Relaxed structures from a DFT study of interstitial N in LiNbO3 (R3c)

They can include metastable forms and reference structures, such as a clean host or a free molecule. Learned potentials proposed many of the starting structures, and made any amorphous part.

A periodic cell (Li38NNb38O114, charge +4, atomic moments summing to 0.8 μB), relaxed in r2SCAN:
191
Lattice="7.7065 10.3818 4.6279 12.8441 -1.4831 -4.6279 -5.1376 11.8649 -4.6279" pbc="T T T"
O 5.979 10.344 -7.82
O 8.429 8.948 -7.653
O 8.551 11.659 -7.727
Li 10.295 8.873 -6.927
Li 7.702 13.344 -6.929
Li 5.14 8.901 -6.619
Nb 2.561 10.418 -6.251
Nb 7.744 10.374 -6.251
Nb 10.253 14.816 -6.254
Nb 10.313 5.923 -6.217
O 6.81 5.778 -5.403
O 4.461 7.475 -5.382
O 9.637 7.487 -5.37
O 1.6 9.015 -5.403
O 6.714 9.026 -5.381
O 11.877 9.037 -5.365
O -0.872 10.207 -5.366
O 4.245 10.202 -5.382
O 9.374 10.219 -5.355
O 1.883 11.908 -5.354
O 7.008 11.909 -5.402
O 12.166 11.933 -5.357
O 4.115 13.503 -5.371
O 9.275 13.455 -5.366
O 11.928 14.638 -5.385
O 12.148 3.007 -5.344
O 9.289 4.588 -5.347
O 11.986 5.749 -5.344
O 6.8 14.652 -5.349
O 9.573 16.353 -5.328
O 11.857 17.836 -5.34
Li 7.724 7.426 -4.652
Li 5.123 11.876 -4.652
Li 12.861 16.241 -4.704
Nb 12.847 19.283 -4.665
Li 10.274 3.031 -4.609
Li 2.572 7.402 -4.649
Li 12.878 7.416 -4.612
Li 0.008 11.872 -4.625
Li 10.278 11.859 -4.626
Li 7.656 16.285 -4.61
Nb -2.602 13.364 -3.956
Nb 12.874 13.372 -3.956
Nb 10.233 0.112 -3.925
Nb 7.693 4.454 -3.937
Nb 12.853 4.452 -3.908
Nb 0.01 8.911 -3.937
Nb 5.14 8.901 -3.94
Nb 10.305 8.877 -3.917
Nb 7.711 13.335 -3.938
Nb 2.575 13.386 -3.916
Nb 10.204 17.707 -3.926
Nb 15.532 17.781 -3.925
O 13.677 17.836 -3.191
O 11.176 19.288 -3.192
O 3.553 3.074 -3.054
O 8.702 3.116 -3.052
O 13.843 3.066 -3.055
O 3.229 5.976 -3.073
O 8.388 6.007 -3.065
O 1.009 7.535 -3.066
O 11.328 7.539 -3.051
O -1.652 8.709 -3.051
O 8.627 8.71 -3.072
O 10.978 10.441 -3.055
O 3.562 12.018 -3.072
O 13.85 12.007 -3.069
O 0.886 13.188 -3.055
O 6.02 13.161 -3.065
O 16.285 13.18 -3.054
O -1.906 14.892 -3.069
O 3.223 14.942 -3.052
O 8.366 14.879 -3.053
O 13.526 14.949 -3.1
O 8.591 -0.138 -3.025
O 5.828 1.529 -3.041
O 10.984 1.557 -3.008
O 6.02 4.284 -3.045
O 11.176 4.282 -3.033
O 13.578 5.966 -3.025
O 6.123 7.566 -3.022
O 3.491 8.717 -3.024
O 13.871 8.662 -3.043
O 0.699 10.446 -3.045
O 5.804 10.419 -3.021
O 16.139 10.435 -3.033
O -1.589 11.991 -3.04
O 8.696 11.973 -3.045
O 11.178 13.183 -3.041
O 6.12 16.44 -3.034
O 11.242 16.41 -3.025
O 16.406 16.409 -3.006
O 0.981 16.585 -3.042
O 8.577 17.634 -3.009
O 3.461 17.679 -3.024
Li 5.119 5.954 -2.416
Li 2.598 10.391 -2.415
Li 7.702 10.356 -2.415
Li 7.722 1.515 -2.299
Li -0.005 5.909 -2.313
Li 10.303 5.943 -2.314
Li 15.545 5.989 -2.259
Li 12.877 10.352 -2.33
Li 10.244 14.831 -2.3
Li 15.411 14.841 -2.3
Li 0.013 14.876 -2.33
Li 5.118 14.854 -2.313
Li 7.718 19.28 -2.3
Nb 5.15 2.891 -1.672
Nb -0.07 11.895 -1.672
Nb 10.338 11.914 -1.672
Nb -0.063 2.954 -1.612
Nb 10.268 3.006 -1.588
Nb 2.507 7.396 -1.632
Nb 7.759 7.372 -1.631
Nb 12.891 7.369 -1.613
Nb 5.153 11.934 -1.631
Nb 15.412 11.896 -1.625
Nb 7.681 16.29 -1.589
Nb 12.819 16.29 -1.623
Nb 2.589 16.38 -1.613
Nb 5.167 20.753 -1.625
Li 5.14 8.902 -1.019
O 1.914 0.046 -0.756
O 1.646 2.741 -0.758
O 4.245 7.211 -0.823
O 7.051 8.971 -0.822
O 12.222 8.957 -0.758
O 4.122 10.522 -0.823
O 14.42 10.535 -0.757
O 1.551 15.007 -0.757
O 4.137 1.605 -0.729
O 6.789 2.802 -0.738
O 4.416 4.488 -0.718
O 9.584 4.543 -0.716
O 1.565 6.015 -0.743
O 6.725 6.093 -0.701
O 11.877 6.054 -0.716
O 14.568 7.209 -0.734
O 9.427 7.25 -0.743
O 1.917 8.931 -0.701
O 17.226 8.999 -0.712
O 9.322 10.481 -0.718
O 19.509 10.481 -0.734
O 1.679 11.734 -0.718
O 6.777 11.678 -0.699
O 11.958 11.682 -0.729
O 17.083 11.719 -0.699
O 4.426 13.44 -0.743
O 9.597 13.38 -0.738
O 14.721 13.424 -0.738
O 6.692 14.931 -0.717
O 11.87 14.957 -0.726
O 9.372 16.095 -0.743
O 4.237 16.162 -0.717
O 7.035 17.846 -0.721
O 1.891 17.912 -0.733
O 4.179 19.394 -0.698
O 1.751 20.631 -0.714
Li 15.342 8.926 -0.077
Li 2.481 4.395 -0.033
Li 7.693 4.48 0.016
Li 10.37 8.854 -0.033
Li 7.689 13.323 0.017
Li 12.838 13.353 0.002
Li 2.565 13.455 -0.032
Li 5.193 17.772 0.007
Nb 5.01 5.839 0.546
Nb 7.855 10.32 0.547
Nb 2.551 10.543 0.546
Nb 10.272 5.942 0.721
Nb 12.85 10.346 0.672
Nb 5.135 14.826 0.72
Nb 10.242 14.819 0.712
O 5.754 7.748 1.421
O 3.832 8.945 1.422
O 5.829 10.011 1.421
O 13.89 8.995 1.528
O 3.448 5.796 1.594
O 10.98 7.491 1.574
O 8.674 8.989 1.595
O 11.18 10.186 1.56
O 8.272 11.84 1.587
O 6.085 13.442 1.602
O 8.571 14.604 1.577
O 5.828 16.364 1.595
N 5.139 8.902 1.662
Li 10.232 11.856 2.299
Li 7.598 7.504 2.37
Li 5.122 11.728 2.368
Li 7.765 10.435 4.55

A periodic cell (Li38NNb38O114, charge -3), relaxed in r2SCAN:
191
Lattice="7.7065 10.3818 4.6279 12.8441 -1.4831 -4.6279 -5.1376 11.8649 -4.6279" pbc="T T T"
O 8.411 8.945 -7.691
O 6.12 10.506 -7.702
O 8.602 11.64 -7.709
Li 7.705 13.251 -7.009
Li 5.141 8.898 -6.931
Li 10.271 8.898 -6.936
Nb 9.997 14.975 -6.402
Nb 7.693 10.371 -6.262
Nb 10.297 5.914 -6.211
Nb 2.611 10.336 -6.243
O 12.188 2.991 -5.362
O 11.937 5.712 -5.356
O 9.6 7.479 -5.358
O 6.723 9.01 -5.358
O 11.854 9.013 -5.361
O -0.872 10.184 -5.373
O 9.371 10.221 -5.384
O 1.895 11.909 -5.37
O 6.994 11.898 -5.381
O 4.127 13.46 -5.376
O 9.177 13.48 -5.418
O 11.975 14.589 -5.371
O 9.301 4.546 -5.35
O 6.903 5.779 -5.344
O 4.507 7.475 -5.269
O 1.598 9.005 -5.335
O 4.27 10.218 -5.326
O 12.152 11.887 -5.339
O 6.737 14.649 -5.31
O 11.883 17.919 -5.323
Li 12.856 7.384 -4.856
Li 7.768 16.322 -4.76
Li 10.254 11.921 -4.694
O 9.943 16.063 -4.714
Li 10.325 2.982 -4.627
Li 2.604 7.412 -4.61
Li 7.733 7.423 -4.616
Li 0.014 11.838 -4.631
Li -5.131 11.856 -4.626
Li 5.145 11.886 -4.614
Li 12.813 16.279 -4.645
Nb 10.245 0.015 -3.96
Nb 7.724 13.344 -3.956
Nb 12.772 13.472 -4.006
Nb 7.711 4.457 -3.926
Nb 0.004 8.886 -3.92
Nb 5.162 8.902 -3.899
Nb 10.267 8.911 -3.925
Nb 2.574 13.318 -3.944
Nb -2.554 13.364 -3.925
Nb 10.264 17.757 -3.905
Nb 15.422 17.778 -3.921
Nb 12.967 4.416 -3.73
O 13.906 2.676 -3.402
O 13.456 6.395 -3.372
O 5.797 1.523 -3.076
O 8.676 3.071 -3.052
O 11.16 4.233 -3.06
O 8.568 8.734 -3.062
O 10.956 10.461 -3.062
O 16.149 10.472 -3.083
O -1.567 11.966 -3.063
O 8.695 11.977 -3.057
O 13.875 12.038 -3.061
O 0.894 13.162 -3.051
O 6.015 13.152 -3.077
O 3.257 14.873 -3.06
O 1.018 16.42 -3.063
O 16.429 16.417 -3.069
O 3.451 17.623 -3.054
O 8.593 -0.172 -3.048
O 10.949 1.524 -3.049
O 3.553 3.078 -3.045
O 6.038 4.271 -3.045
O 3.245 5.985 -3.03
O 8.41 5.99 -3.027
O 0.992 7.53 -3.015
O 6.134 7.522 -3.027
O 11.167 7.589 -2.96
O -1.663 8.726 -3.029
O 3.477 8.727 -3.044
O 13.797 8.858 -2.977
O 0.693 10.423 -3.047
O 5.858 10.444 -3.031
O 3.56 11.972 -3.047
O 11.148 13.196 -3.042
O 16.34 13.211 -3.04
O -1.86 14.847 -3.037
O 8.341 14.858 -2.998
O 13.534 14.924 -3.022
O 6.115 16.433 -3.025
O 13.803 17.645 -2.984
O 8.585 17.659 -2.987
O 10.995 19.38 -3.008
O 11.386 16.599 -2.819
Li 15.332 5.975 -2.489
Li 10.288 14.922 -2.479
Li 7.691 1.459 -2.32
Li 5.142 5.918 -2.302
Li 10.269 5.916 -2.302
Li 2.584 10.374 -2.29
Li 7.721 10.391 -2.304
Li 12.839 10.432 -2.325
Li 5.151 14.808 -2.325
Li 15.422 14.845 -2.301
Li -0.062 14.882 -2.267
Li 7.707 19.286 -2.288
Li -0.013 5.924 -2.178
N 13.789 4.533 -1.958
Nb 12.895 7.297 -1.7
Nb 15.36 11.887 -1.661
Nb 5.148 2.922 -1.635
Nb 0.001 2.961 -1.606
Nb 10.262 2.975 -1.631
Nb 2.586 7.417 -1.603
Nb 7.714 7.423 -1.613
Nb 17.98 7.396 -1.613
Nb -0.004 11.876 -1.619
Nb 5.164 11.881 -1.615
Nb 10.279 11.873 -1.627
Nb 2.589 16.298 -1.616
Nb 7.715 16.32 -1.609
Nb 5.144 20.746 -1.618
Nb 12.87 16.307 -1.544
O 1.727 2.689 -0.839
O 4.466 4.484 -0.75
O 12.249 8.928 -0.767
O 1.941 9.007 -0.786
O 9.291 10.49 -0.757
O 19.56 10.479 -0.751
O 11.949 11.678 -0.754
O 17.082 11.674 -0.76
O 4.167 19.374 -0.751
O 1.888 0.015 -0.75
O 4.167 1.566 -0.741
O 6.816 2.781 -0.746
O 9.573 4.518 -0.742
O 6.725 6.041 -0.744
O 11.791 6.089 -0.74
O 14.551 7.14 -0.729
O 4.268 7.239 -0.736
O 9.363 7.262 -0.706
O 17.285 8.937 -0.749
O 7.009 8.959 -0.74
O 4.181 10.523 -0.739
O 14.452 10.515 -0.718
O 1.683 11.694 -0.746
O 6.835 11.697 -0.736
O 4.464 13.423 -0.741
O 9.591 13.4 -0.718
O 14.733 13.423 -0.73
O 1.607 14.942 -0.739
O 6.73 14.948 -0.725
O 11.905 14.932 -0.668
O 4.267 16.14 -0.743
O 9.396 16.137 -0.73
O 1.886 17.838 -0.734
O 7.01 17.843 -0.705
O 1.687 20.572 -0.749
O 1.605 6.1 -0.65
Li 2.552 4.372 -0.104
Li 7.713 4.435 0.004
Li 5.132 8.916 0.015
Li 10.332 8.885 -0.039
Li 15.413 8.856 0.012
Li 7.716 13.335 0.015
Li 12.858 13.308 0.018
Li 2.552 13.366 0.022
Li 5.137 17.79 0.03
Nb 5.164 5.91 0.686
Nb 10.278 5.923 0.71
Nb 12.846 10.307 0.656
Nb 2.565 10.418 0.71
Nb 7.718 10.364 0.697
Nb 5.161 14.831 0.704
Nb 10.275 14.82 0.695
O 11.165 10.174 1.545
O 8.402 11.905 1.538
O 3.507 5.739 1.588
O 5.829 7.457 1.575
O 10.98 7.457 1.572
O 3.571 9.023 1.562
O 8.701 8.995 1.576
O 13.842 9.003 1.593
O 6.044 10.2 1.575
O 6.15 13.456 1.569
O 8.611 14.655 1.592
O 5.844 16.371 1.582
Li 7.709 7.408 2.329
Li 10.268 11.841 2.307
Li 5.139 11.865 2.316

A periodic cell (Li38NNb38O114, charge -3), relaxed in r2SCAN:
191
Lattice="7.7065 10.3818 4.6279 12.8441 -1.4831 -4.6279 -5.1376 11.8649 -4.6279" pbc="T T T"
Li 7.711 10.375 -9.234
O 8.39 8.975 -7.687
O 6.118 10.509 -7.657
O 8.59 11.705 -7.675
Li 10.312 8.857 -7.263
Li 5.134 8.899 -6.912
Li 7.714 13.368 -6.921
Nb 10.254 5.954 -6.241
Nb 2.558 10.395 -6.232
Nb 7.729 10.399 -6.232
Nb 10.32 14.878 -6.247
O 11.57 8.582 -5.88
O 12.163 12.159 -5.48
O 9.273 4.547 -5.387
O 11.946 5.713 -5.391
O 4.476 7.483 -5.368
O 1.571 9.021 -5.351
O 6.716 9.047 -5.364
O 4.235 10.216 -5.361
O 7.036 11.954 -5.367
O 4.149 13.47 -5.376
O 9.297 13.513 -5.35
O 6.804 14.704 -5.39
O 9.59 16.398 -5.373
O 12.135 3.007 -5.341
O 6.811 5.755 -5.347
O 9.507 7.378 -5.294
O -0.891 10.226 -5.33
O 9.375 10.254 -5.334
O 1.878 11.921 -5.333
O 11.961 14.758 -5.331
O 11.865 17.918 -5.342
Li 12.844 7.331 -4.711
Li 10.264 2.976 -4.626
Li 2.594 7.403 -4.616
Li 7.72 7.473 -4.576
Li 5.133 11.885 -4.614
Li 10.306 11.931 -4.601
Li 7.718 16.33 -4.625
Li 12.866 16.327 -4.593
Li 0.009 11.872 -4.431
Nb 10.564 8.944 -4.144
N 12.268 9.969 -4.148
Nb 12.813 13.316 -3.968
Nb 10.271 0.006 -3.905
Nb 12.833 4.434 -3.919
Nb 7.713 4.455 -3.932
Nb 0.013 8.891 -3.914
Nb 5.131 8.895 -3.926
Nb 2.547 13.342 -3.876
Nb -2.554 13.364 -3.897
Nb 7.693 13.397 -3.941
Nb 10.267 17.813 -3.92
Nb 15.395 17.798 -3.929
O -1.73 8.572 -3.204
O 8.7 3.068 -3.064
O 6.028 4.243 -3.055
O 11.143 4.287 -3.062
O 3.26 5.986 -3.052
O 6.12 7.543 -3.051
O 11.352 7.514 -3.08
O 3.453 8.732 -3.053
O 5.856 10.449 -3.07
O 16.122 10.451 -3.055
O 3.581 11.971 -3.059
O 6.002 13.207 -3.072
O -1.884 14.926 -3.061
O 13.502 14.923 -3.064
O 8.392 14.961 -3.09
O 1.02 16.422 -3.052
O 8.586 -0.16 -3.03
O 5.839 1.526 -3.029
O 10.965 1.542 -3.039
O 3.551 3.072 -3.027
O 13.826 3.083 -3.042
O 8.389 5.927 -2.989
O 13.54 5.956 -3.045
O 0.988 7.515 -3.044
O 8.62 8.631 -3.046
O 0.645 10.404 -3
O 13.874 12.042 -3.047
O -1.582 12.05 -2.978
O 0.94 13.153 -2.992
O 11.172 13.158 -3.021
O 16.319 13.175 -3.04
O 3.276 14.899 -3.036
O 6.114 16.435 -3.041
O 11.242 16.446 -3.016
O 16.375 16.428 -3.047
O 8.594 17.644 -3.045
O 13.731 17.645 -3.046
O 3.473 17.651 -3.04
O 10.964 19.351 -3.036
O 13.932 8.625 -2.921
O 8.589 12.129 -2.928
O 10.453 10.467 -2.835
Li 7.808 10.359 -2.404
Li 7.718 1.495 -2.268
Li -0.022 5.935 -2.284
Li 5.186 5.936 -2.291
Li 15.441 5.945 -2.347
Li 10.296 5.967 -2.339
Li 2.529 10.432 -2.306
Li 12.919 10.379 -2.34
Li 0.008 14.77 -2.328
Li 5.135 14.832 -2.305
Li 10.26 14.814 -2.293
Li 15.393 14.819 -2.33
Li 7.706 19.263 -2.295
Nb 7.801 7.536 -1.681
Nb -0.001 2.957 -1.587
Nb 5.144 2.964 -1.598
Nb 10.251 2.98 -1.608
Nb 2.579 7.386 -1.616
Nb 12.835 7.41 -1.621
Nb 17.961 7.428 -1.608
Nb 10.272 11.844 -1.565
Nb 5.173 11.86 -1.625
Nb 15.426 11.871 -1.619
Nb 2.592 16.312 -1.614
Nb 7.722 16.308 -1.61
Nb 12.844 16.281 -1.622
Nb 5.151 20.77 -1.604
Nb -0.123 11.737 -1.322
O 6.69 6.092 -0.752
O 1.778 11.611 -0.772
O 7.031 17.861 -0.792
O 1.907 0.065 -0.708
O 4.153 1.603 -0.706
O 1.677 2.807 -0.72
O 6.821 2.784 -0.721
O 4.46 4.494 -0.735
O 9.573 4.52 -0.724
O 1.573 6.037 -0.733
O 11.86 6.035 -0.724
O 4.241 7.242 -0.726
O 14.522 7.223 -0.712
O 9.413 7.255 -0.713
O 1.891 8.921 -0.723
O 7.037 8.991 -0.702
O 12.165 8.961 -0.743
O 17.278 8.958 -0.707
O 4.224 10.47 -0.745
O 14.431 10.504 -0.738
O 19.557 10.493 -0.705
O 6.814 11.72 -0.696
O 11.976 11.701 -0.708
O 17.103 11.689 -0.733
O 4.454 13.393 -0.749
O 14.719 13.392 -0.735
O 9.559 13.487 -0.717
O 6.731 14.937 -0.736
O 1.638 14.982 -0.695
O 11.862 14.951 -0.707
O 4.275 16.142 -0.741
O 9.389 16.17 -0.716
O 1.908 17.876 -0.738
O 4.163 19.418 -0.719
O 1.678 20.594 -0.731
O 9.282 10.57 -0.542
Li 2.596 4.469 0.038
Li 7.699 4.488 -0.027
Li 5.155 8.889 0.023
Li 10.282 8.921 0.01
Li 15.396 8.89 -0.003
Li 2.57 13.319 -0.03
Li 7.717 13.353 0.008
Li 12.853 13.353 0.021
Li 5.167 17.793 -0.016
Nb 10.283 5.94 0.707
Nb 5.23 5.954 0.67
Nb 2.616 10.396 0.664
Nb 7.702 10.388 0.742
Nb 12.85 10.392 0.699
Nb 5.148 14.813 0.702
Nb 10.249 14.798 0.709
O 3.646 8.993 1.545
O 3.495 5.751 1.557
O 5.863 7.474 1.603
O 10.972 7.49 1.588
O 8.683 9.023 1.633
O 13.836 9.015 1.579
O 6.021 10.242 1.628
O 11.179 10.211 1.59
O 8.386 11.934 1.639
O 6.134 13.449 1.59
O 8.588 14.671 1.615
O 5.829 16.318 1.589
Li 7.716 7.429 2.349
Li 5.139 11.873 2.341
Li 10.271 11.867 2.353

A periodic cell (Li16NNb16O48, charge -1), relaxed in r2SCAN:
81
Lattice="-5.1376 -8.8986 0 -10.2753 0 0 -5.1376 -2.9662 -9.2559" pbc="T T T"
Li -17.939 -7.408 -9.234
Li -12.862 -7.412 -9.244
Nb -17.901 -10.397 -8.589
Nb -15.399 -5.949 -8.552
Nb -12.878 -10.391 -8.547
Nb -10.263 -5.92 -8.522
O -9.341 -10.698 -7.837
O -14.545 -10.558 -7.654
Li -10.278 -8.969 -7.687
O -12.211 -8.813 -7.702
O -14.425 -7.306 -7.662
O -6.824 -6.125 -7.706
O -11.842 -2.888 -7.67
O -6.728 -2.828 -7.662
O -17.313 -8.866 -7.617
O -9.297 -7.319 -7.635
O -11.942 -6.103 -7.648
O -14.753 -4.45 -7.586
O -9.568 -4.394 -7.649
Li -15.406 -8.88 -6.902
Li -12.863 -4.466 -6.913
Li -7.659 -4.465 -6.915
Nb -5.107 -2.912 -6.253
Nb -12.827 -7.407 -6.215
Nb -7.693 -7.407 -6.215
Nb -10.304 -2.969 -6.22
O -10.487 -9.811 -5.92
O -13.849 -8.767 -5.352
O -16.249 -7.557 -5.357
O -8.414 -5.86 -5.381
O -13.541 -5.845 -5.364
O -6.169 -4.384 -5.359
O -16.096 -10.317 -5.337
O -11.291 -4.333 -5.339
O -8.666 -3.172 -5.309
O -13.734 -3.1 -5.334
O -11.238 -7.507 -5.238
O -8.487 -8.663 -5.111
N -6.176 -1.716 -5.036
Li -15.394 -5.9 -4.697
Li -10.241 -5.929 -4.58
Li -12.795 -1.484 -4.544
Li -8.004 -1.494 -4.548
Nb -10.29 -8.995 -4.011
Nb -7.638 -4.468 -3.961
Nb -15.422 -8.847 -3.912
Nb -12.855 -4.443 -3.914
O -9.385 -4.688 -3.067
O -6.787 -9.062 -2.997
O -9.685 -7.408 -2.993
O -14.691 -7.345 -3.017
O -6.728 -5.857 -3.02
O -11.911 -5.792 -3.004
O -4.272 -4.602 -3.045
O -7.058 -2.97 -2.967
O -12.146 -2.902 -3.028
O -4.106 -1.367 -3.026
O -9.295 -1.344 -3.046
O -11.941 -9.075 -2.943
Li -7.789 -7.45 -2.359
Li -12.795 -7.447 -2.301
Li -10.23 -2.994 -2.305
Li -5.138 -2.944 -2.312
Nb -10.24 -5.935 -1.664
Nb -5.137 -5.928 -1.619
Nb -7.68 -1.458 -1.62
Nb -2.556 -1.496 -1.589
O -13.524 -8.838 -0.752
O -8.389 -8.842 -0.719
O -11.279 -7.296 -0.727
O -6.1 -7.264 -0.667
O -13.764 -6.08 -0.674
O -8.597 -6.128 -0.732
O -10.954 -4.406 -0.739
O -5.812 -4.411 -0.683
O -3.551 -2.854 -0.702
O -8.718 -2.834 -0.726
O -6.018 -1.688 -0.699
O -11.165 -1.637 -0.706
Li -15.376 -8.884 -0.005
Li -10.271 -8.905 -0.04

A periodic cell (Li16NNb16O48, charge +3), relaxed in r2SCAN:
81
Lattice="-5.1376 -8.8986 0 -10.2753 0 0 -5.1376 -2.9662 -9.2559" pbc="T T T"
Li -20.493 -11.826 -9.218
Li -15.473 -11.831 -9.216
Li -17.982 -7.483 -9.215
Nb -17.978 -10.381 -8.6
Nb -12.839 -10.346 -8.498
Nb -15.38 -5.951 -8.499
Nb -10.309 -5.945 -8.497
O -14.497 -10.552 -7.642
O -9.349 -10.611 -7.645
O -17.353 -8.862 -7.63
O -12.099 -8.822 -7.601
O -14.434 -7.358 -7.598
O -9.315 -7.281 -7.632
O -12.003 -6.072 -7.603
O -6.811 -6.117 -7.644
O -14.73 -4.426 -7.633
O -9.586 -4.4 -7.641
O -11.84 -2.795 -7.633
O -6.725 -2.848 -7.643
Li -15.492 -8.962 -6.997
Li -10.181 -8.95 -7.001
Li -12.858 -4.348 -6.992
Li -7.704 -4.45 -6.847
Nb -12.844 -7.414 -6.318
Nb -7.703 -7.35 -6.225
Nb -10.228 -3.004 -6.225
Nb -5.197 -2.988 -6.223
Li -17.978 -10.383 -5.706
O -16.029 -10.3 -5.406
O -8.759 -8.74 -5.411
O -13.751 -3.215 -5.407
O -10.914 -10.33 -5.312
O -13.751 -8.805 -5.287
O -16.347 -7.641 -5.295
O -11.196 -7.503 -5.277
O -13.595 -5.94 -5.281
O -8.413 -5.852 -5.32
O -6.152 -4.36 -5.327
O -11.29 -4.279 -5.301
O -8.573 -3.147 -5.316
Li -5.255 -5.985 -4.563
Li -10.267 -5.8 -4.56
Li -7.603 -1.553 -4.563
Nb -15.246 -8.946 -4.034
Nb -10.306 -8.725 -4.034
Nb -12.971 -4.567 -4.03
Nb -7.704 -4.448 -3.879
N -2.568 -1.486 -3.733
O -6.931 -9.35 -3.083
O -12.334 -2.673 -3.086
O -3.851 -1.334 -3.09
O -11.838 -9.141 -3.013
O -14.822 -7.424 -3.008
O -9.581 -7.332 -3.001
O -6.731 -5.831 -3.006
O -11.867 -5.696 -3.005
O -9.392 -4.614 -3.008
O -4.278 -4.633 -3.007
O -7 -2.918 -3.002
O -9.261 -1.383 -3.005
Li -12.842 -7.419 -2.26
Li -7.733 -7.403 -2.292
Li -10.236 -2.951 -2.292
Li -5.132 -3 -2.292
Nb -10.267 -5.884 -1.569
Nb -5.184 -5.947 -1.571
Nb -7.674 -1.512 -1.571
Nb -2.57 -1.481 -1.253
O -13.502 -8.855 -0.74
O -11.276 -7.268 -0.741
O -6.182 -7.338 -0.725
O -13.768 -6.132 -0.731
O -8.611 -6.089 -0.658
O -5.834 -4.407 -0.666
O -10.975 -4.339 -0.715
O -8.684 -2.855 -0.671
O -5.981 -1.681 -0.71
O -8.47 -8.814 -0.647
O -3.549 -2.924 -0.642
O -11.106 -1.612 -0.645
Li -7.705 -4.449 -0.09

A periodic cell (Li16NNb16O48, atomic moments summing to 0.8 μB), relaxed in r2SCAN:
81
Lattice="-5.1376 -8.8986 0 -10.2753 0 0 -5.1376 -2.9662 -9.2559" pbc="T T T"
Li -10.254 -11.769 -9.249
Li -12.862 -7.413 -9.229
Li -8.031 -7.422 -9.122
Nb -17.917 -10.398 -8.595
Nb -12.861 -10.364 -8.548
Nb -10.307 -5.866 -8.549
Nb -15.393 -5.837 -8.51
O -9.385 -10.567 -7.697
O -14.546 -10.528 -7.676
O -12.178 -8.807 -7.675
O -14.45 -7.265 -7.666
O -9.304 -7.254 -7.674
O -6.806 -6.097 -7.663
O -9.574 -4.362 -7.661
O -11.858 -2.866 -7.657
O -6.733 -2.809 -7.655
O -17.339 -8.89 -7.603
O -11.952 -6.074 -7.644
O -14.671 -4.331 -7.649
Li -10.262 -8.872 -6.979
Li -15.416 -8.869 -6.928
Li -12.834 -4.431 -6.916
Li -7.687 -4.449 -6.939
Nb -5.1 -2.894 -6.268
Nb -12.841 -7.398 -6.232
Nb -7.7 -7.409 -6.245
Nb -10.27 -2.934 -6.244
O -10.972 -10.285 -5.367
O -13.841 -8.758 -5.355
O -8.719 -8.755 -5.36
O -11.178 -7.554 -5.352
O -13.533 -5.843 -5.361
O -8.359 -5.842 -5.417
O -6.109 -4.299 -5.398
O -16.092 -10.314 -5.332
O -16.305 -7.589 -5.344
O -11.259 -4.286 -5.332
O -13.736 -3.102 -5.331
O -8.603 -3.101 -5.345
Li -10.222 -5.884 -4.705
Li -12.844 -10.351 -4.611
Li -7.698 -10.339 -4.606
Li -15.408 -5.916 -4.645
Nb -7.631 -4.433 -3.979
Nb -15.399 -8.864 -3.914
Nb -10.282 -8.916 -3.937
Nb -12.867 -4.431 -3.925
O -9.341 -4.718 -3.21
O -11.955 -9.05 -3.077
O -11.868 -5.797 -3.054
O -6.696 -5.816 -3.066
O -6.803 -9.075 -3.041
O -9.557 -7.367 -3.045
O -14.722 -7.339 -3.035
O -4.257 -4.6 -3.035
O -12.161 -2.898 -3.023
O -7.026 -2.894 -3.031
O -9.277 -1.357 -3.04
O -4.148 -1.346 -3.04
Li -10.234 -3.011 -2.856
Li -12.847 -7.415 -2.292
Li -7.673 -7.421 -2.319
Li -5.136 -2.929 -2.283
Nb -10.249 -6 -1.72
Nb -5.161 -5.903 -1.606
Nb -7.701 -1.463 -1.603
Nb -2.545 -1.459 -1.579
N -10.572 -4.043 -1.053
O -13.558 -8.819 -0.756
O -11.295 -7.404 -0.766
O -8.405 -8.805 -0.738
O -6.176 -7.258 -0.736
O -13.794 -6.123 -0.703
O -8.652 -6.082 -0.709
O -5.829 -4.362 -0.722
O -3.557 -2.824 -0.717
O -5.988 -1.627 -0.743
O -8.548 -2.752 -0.577
O -11.209 -1.528 -0.619
O -11.47 -4.85 -0.504
Li -10.259 -8.885 -0.036
